Relaxed structures: NiAgIn4

Films of NiAgIn4 with (100) faces were cut to different thicknesses. Each has the bulk's composition, and bare surfaces. The in-plane lattice was held at the bulk's, and all atoms relaxed.

The (100) surface of NiAgIn4 (I422), 6.8 Å film, relaxed in PBE (VASP):
12
Lattice="5.4963 0 0 0 6.777 0 0 0 18.5775" pbc="T T F"
In 4.644 1.373 6.431
In 0.853 5.404 6.431
Ag 2.748 3.389 7.406
Ni 0 3.389 7.995
In 1.386 1.135 8.635
In 4.11 5.642 8.635
In 4.134 2.253 9.942
In 1.362 4.524 9.942
Ni 2.748 0 10.583
Ag 0 0 11.171
In 1.896 2.016 12.146
In 3.601 4.761 12.146

The (100) surface of NiAgIn4 (I422), 10.2 Å film, relaxed in PBE (VASP):
18
Lattice="5.4963 0 0 0 6.777 0 0 0 21.9736" pbc="T T F"
In 4.691 1.38 6.55
In 0.805 5.397 6.55
Ag 2.748 3.389 7.513
Ni 0 3.389 8.067
In 1.473 1.084 8.684
In 4.024 5.693 8.684
In 4.061 2.237 9.979
In 1.435 4.54 9.979
Ag 0 0 10.987
Ni 2.748 0 10.987
In 1.435 2.237 11.995
In 4.061 4.54 11.995
In 4.024 1.084 13.289
In 1.473 5.693 13.289
Ni 0 3.389 13.906
Ag 2.748 3.389 14.46
In 0.805 1.38 15.424
In 4.691 5.397 15.424

The (100) surface of NiAgIn4 (I422), 13.6 Å film, relaxed in PBE (VASP):
24
Lattice="5.4963 0 0 0 6.777 0 0 0 25.3697" pbc="T T F"
In 4.709 1.384 6.508
In 0.787 5.393 6.508
Ag 2.748 3.389 7.471
Ni 0 3.389 8.014
In 1.484 1.067 8.696
In 4.012 5.71 8.696
In 4.08 2.254 9.95
In 1.416 4.523 9.95
Ag 0 0 11.004
Ni 2.748 0 11.016
In 1.378 2.282 12.053
In 4.118 4.495 12.053
In 4.126 1.106 13.317
In 1.37 5.671 13.317
Ni 0 3.389 14.353
Ag 2.748 3.389 14.365
In 1.332 1.134 15.42
In 4.164 5.643 15.42
In 4.232 2.322 16.674
In 1.264 4.455 16.674
Ni 2.748 0 17.356
Ag 0 0 17.899
In 1.961 2.005 18.861
In 3.535 4.772 18.861
